Ni8Al4BiSb3 (Cm)

Ni8Al4BiSb3 was built from Ni2AlBi (Pmn21; itself made from NiGe by substitution) by replacing 75% of the Bi by Sb in an ordered pattern.

How was it computed?
The geometry is from LDA (VASP, 450 eV cutoff) under symmetry constraints. Values from the machine-learned potential PET-OMat-S follow a separate relaxation.

Computing times, on virtual CPUs of a shared server
Method | k-points | One run
LDA (VASP) | 5×5×5 | 3 min on 4 CPUs
r2SCAN (VASP) | 5×5×5 | 5.6 min on 12 CPUs
PET-OMat-S | n/a | under 1 s on 1 CPU
One run is the wall time to compute the 16-atom cell from scratch, at fixed geometry with those k-points, plus any analysis of its bands, orbitals and charges, which differs between methods.

The density of states is a broadened average over interpolated bands, and can be 20% or more from the value at the Fermi level itself. The properties listed below are for a state with no moment on Ni.

Where are the atoms?
data_Ni8Al4BiSb3
_symmetry_space_group_name_H-M 'Cm'
_symmetry_Int_Tables_number 8
_cell_length_a 10.371
_cell_length_b 7.693
_cell_length_c 7.69
_cell_angle_alpha 90
_cell_angle_beta 132.24
_cell_angle_gamma 90
loop_
_atom_site_label
_atom_site_fract_x
_atom_site_fract_y
_atom_site_fract_z
Al1 0.7202 0 0.5746
Al2 0.2235 0 0.5693
Al3 0.3974 0.2503 0.4304
Ni1 0.2057 0.2445 0.7443
Ni2 0.5181 0 0.6939
Ni3 0.0217 0 0.7053
Ni4 0.0772 0.2541 0.3053
Ni5 0.207 0 0.2443
Ni6 0.7056 0 0.2528
Sb1 0.0197 0.2524 0.9195
Sb2 0.3514 0 0.0798
Bi1 0.8524 0 0.0812

What does the calculation predict?
Formation energy (eV/atom): LDA gives −0.330, PET-OMat-S gives −0.272
Volume per atom (Å³): LDA gives 14.19, PET-OMat-S gives 15.05
Bulk modulus (GPa): PET-OMat-S gives 115
Density of states within 0.4 eV of E_F (states/eV per atom): LDA gives 0.39

It has no band gap in LDA, and the states at the Fermi level are mainly Ni d.

What is known of its stability?
At 0 K, PET-OMat-S finds no imaginary vibration at the zone centre. Its LDA energy of mixing from Ni2AlBi and Ni2AlSb in the Pmn21 structure is +8 meV/atom.